Relaxed structures: ZrC

In ZrC, every C atom was replaced by Si or Ge. Each began in the structure of ZrC, and the atoms and the lattice relaxed within its symmetry.

ZrC (Fm-3m), relaxed in r2SCAN-L (VASP):
{"group": "Fm-3m", "cell": {"a": 4.711}, "sites": [["C", "4b", 0, 0, 0.5], ["Zr", "4a", 0, 0, 0]]}

ZrSi (Fm-3m), relaxed in MS2 (GPAW):
{"group": "Fm-3m", "cell": {"a": 5.387}, "sites": [["Si", "4b", 0, 0, 0.5], ["Zr", "4a", 0, 0, 0]]}

ZrGe (Fm-3m), relaxed in r2SCAN (VASP):
{"group": "Fm-3m", "cell": {"a": 5.471}, "sites": [["Ge", "4b", 0, 0, 0.5], ["Zr", "4a", 0, 0, 0]]}

ZrGe (Fm-3m), relaxed in MS2 (GPAW):
{"group": "Fm-3m", "cell": {"a": 5.427}, "sites": [["Ge", "4b", 0, 0, 0.5], ["Zr", "4a", 0, 0, 0]]}

ZrGe (Fm-3m), relaxed in r2SCAN-L (VASP):
{"group": "Fm-3m", "cell": {"a": 5.478}, "sites": [["Ge", "4b", 0, 0, 0.5], ["Zr", "4a", 0, 0, 0]]}

ZrGe (Fm-3m), relaxed in AM05 (SIESTA):
{"group": "Fm-3m", "cell": {"a": 5.424}, "sites": [["Ge", "4b", 0, 0, 0.5], ["Zr", "4a", 0, 0, 0]]}
